Relaxed structures: RuRhCo2

Biaxial strain was applied to RuRhCo2 in the (001) plane. Positive strain is tensile. Indices refer to the conventional cell of the ordered crystal (Cmmm). On the tetragonal axes of the simpler crystal in which Ru and Rh aren't told apart, (001) is of the type {100}. The atoms and the rest of the lattice relaxed, so that the only stress is the imposed one.

RuRhCo2 (Cmmm), spin-polarized, relaxed in PBEsol (VASP):
{"group": "Cmmm", "cell": {"a": 5.17, "b": 7.096, "c": 2.576}, "sites": [["Co", "4e", 0.25, 0.25, 0], ["Rh", "2d", 0, 0, 0.5], ["Ru", "2c", 0, 0.5, 0.5]]}

RuRhCo2 (Cmmm), spin-polarized, relaxed in r2SCAN+rVV10 (VASP) (doubtful):
{"group": "Cmmm", "cell": {"a": 5.317, "b": 7.193, "c": 2.644}, "sites": [["Co", "4e", 0.25, 0.25, 0], ["Rh", "2d", 0, 0, 0.5], ["Ru", "2c", 0, 0.5, 0.5]]}

RuRhCo2 (Cmmm), -0.8% biaxial strain in the (001) plane, spin-polarized, relaxed in PBEsol (VASP):
{"group": "Cmmm", "cell": {"a": 5.129, "b": 7.039, "c": 2.59}, "sites": [["Co", "4e", 0.25, 0.25, 0], ["Rh", "2d", 0, 0, 0.5], ["Ru", "2c", 0, 0.5, 0.5]]}

RuRhCo2 (Cmmm), -0.8% biaxial strain in the (001) plane, spin-polarized, relaxed in r2SCAN+rVV10 (VASP) (doubtful):
{"group": "Cmmm", "cell": {"a": 5.274, "b": 7.135, "c": 2.665}, "sites": [["Co", "4e", 0.25, 0.25, 0], ["Rh", "2d", 0, 0, 0.5], ["Ru", "2c", 0, 0.5, 0.5]]}

RuRhCo2 (Cmmm), +0.8% biaxial strain in the (001) plane, spin-polarized, relaxed in PBEsol (VASP):
{"group": "Cmmm", "cell": {"a": 5.211, "b": 7.152, "c": 2.563}, "sites": [["Co", "4e", 0.25, 0.25, 0], ["Rh", "2d", 0, 0, 0.5], ["Ru", "2c", 0, 0.5, 0.5]]}

RuRhCo2 (Cmmm), +0.8% biaxial strain in the (001) plane, spin-polarized, relaxed in r2SCAN+rVV10 (VASP) (doubtful):
{"group": "Cmmm", "cell": {"a": 5.359, "b": 7.251, "c": 2.626}, "sites": [["Co", "4e", 0.25, 0.25, 0], ["Rh", "2d", 0, 0, 0.5], ["Ru", "2c", 0, 0.5, 0.5]]}

RuRhCo2 (Cmmm), +1.6% biaxial strain in the (001) plane, spin-polarized, relaxed in PBEsol (VASP):
{"group": "Cmmm", "cell": {"a": 5.253, "b": 7.209, "c": 2.551}, "sites": [["Co", "4e", 0.25, 0.25, 0], ["Rh", "2d", 0, 0, 0.5], ["Ru", "2c", 0, 0.5, 0.5]]}

RuRhCo2 (Cmmm), +1.6% biaxial strain in the (001) plane, spin-polarized, relaxed in r2SCAN+rVV10 (VASP) (doubtful):
{"group": "Cmmm", "cell": {"a": 5.402, "b": 7.308, "c": 2.608}, "sites": [["Co", "4e", 0.25, 0.25, 0], ["Rh", "2d", 0, 0, 0.5], ["Ru", "2c", 0, 0.5, 0.5]]}

RuRhCo2 (Cmmm), +1.6% biaxial strain in the (001) plane, other dimensions held, spin-polarized, relaxed in PBEsol (VASP):
{"group": "Cmmm", "cell": {"a": 5.253, "b": 7.209, "c": 2.576}, "sites": [["Co", "4e", 0.25, 0.25, 0], ["Rh", "2d", 0, 0, 0.5], ["Ru", "2c", 0, 0.5, 0.5]]}

RuRhCo2 (Cmmm), +1.6% biaxial strain in the (001) plane, other dimensions held, spin-polarized, relaxed in r2SCAN+rVV10 (VASP) (doubtful):
{"group": "Cmmm", "cell": {"a": 5.402, "b": 7.308, "c": 2.644}, "sites": [["Co", "4e", 0.25, 0.25, 0], ["Rh", "2d", 0, 0, 0.5], ["Ru", "2c", 0, 0.5, 0.5]]}
